Relaxed structures: La5AgSn2

One point defect at a time was put into La5AgSn2: La-on-Ag antisite; La-on-Sn antisite. The perfect cell has 32 atoms. Its lattice was held, and the atoms relaxed.

La5AgSn2 (I4/mmm), relaxed in r2SCAN:
{"group": "I4/mmm", "cell": {"a": 7.28, "c": 9.24}, "sites": [["Ag", "2b", 0, 0, 0.5], ["La", "2a", 0, 0, 0], ["La", "8f", 0.25, 0.25, 0.25], ["Sn", "4c", 0, 0.5, 0]]}

La5AgSn2 (I4/mmm), relaxed in PBEsol:
{"group": "I4/mmm", "cell": {"a": 7.112, "c": 9.122}, "sites": [["Ag", "2b", 0, 0, 0.5], ["La", "2a", 0, 0, 0], ["La", "8f", 0.25, 0.25, 0.25], ["Sn", "4c", 0, 0.5, 0]]}

A neutral La-on-Ag antisite in La5AgSn2 (I4/mmm), 32-atom cell, relaxed in r2SCAN:
{"group": "I4/mmm", "cell": {"a": 10.296, "c": 18.48}, "sites": [["Ag", "2b", 0, 0, 0.5], ["Ag", "4d", 0, 0.5, 0.25], ["La", "2a", 0, 0, 0], ["La", "4c", 0, 0.5, 0], ["La", "4e", 0, 0, 0.2349], ["La", "16n", 0, 0.2449, 0.3755], ["La", "16n", 0, 0.2667, 0.1316], ["Sn", "8f", 0.25, 0.25, 0.25], ["Sn", "8h", 0.2403, 0.2403, 0]]}

A neutral La-on-Ag antisite in La5AgSn2 (I4/mmm), 32-atom cell, relaxed in PBEsol:
{"group": "I4/mmm", "cell": {"a": 10.058, "c": 18.244}, "sites": [["Ag", "2b", 0, 0, 0.5], ["Ag", "4d", 0, 0.5, 0.25], ["La", "2a", 0, 0, 0], ["La", "4c", 0, 0.5, 0], ["La", "4e", 0, 0, 0.239], ["La", "16n", 0, 0.2458, 0.3759], ["La", "16n", 0, 0.2656, 0.1303], ["Sn", "8f", 0.25, 0.25, 0.25], ["Sn", "8h", 0.242, 0.242, 0]]}

A neutral La-on-Sn antisite in La5AgSn2 (I4/mmm), 32-atom cell, relaxed in r2SCAN:
{"group": "Fmmm", "cell": {"a": 14.56, "b": 14.56, "c": 18.48}, "sites": [["Ag", "8c", 0, 0.25, 0.25], ["Ag", "8g", 0.2397, 0, 0.5], ["La", "4b", 0, 0, 0.5], ["La", "8d", 0.25, 0, 0.25], ["La", "8h", 0, 0.2449, 0.5], ["La", "32p", 0.1239, 0.1231, 0.1249], ["La", "32p", 0.1304, 0.1329, 0.3717], ["Sn", "4a", 0, 0, 0], ["Sn", "8e", 0.25, 0.25, 0], ["Sn", "8f", 0.25, 0.25, 0.25], ["Sn", "8i", 0, 0, 0.2554]]}

A neutral La-on-Sn antisite in La5AgSn2 (I4/mmm), 32-atom cell, relaxed in PBEsol:
{"group": "Fmmm", "cell": {"a": 14.224, "b": 14.224, "c": 18.244}, "sites": [["Ag", "8c", 0, 0.25, 0.25], ["Ag", "8g", 0.2477, 0, 0.5], ["La", "4b", 0, 0, 0.5], ["La", "8d", 0.25, 0, 0.25], ["La", "8h", 0, 0.2482, 0.5], ["La", "32p", 0.1242, 0.1242, 0.1247], ["La", "32p", 0.1295, 0.1299, 0.3719], ["Sn", "4a", 0, 0, 0], ["Sn", "8e", 0.25, 0.25, 0], ["Sn", "8f", 0.25, 0.25, 0.25], ["Sn", "8i", 0, 0, 0.2532]]}
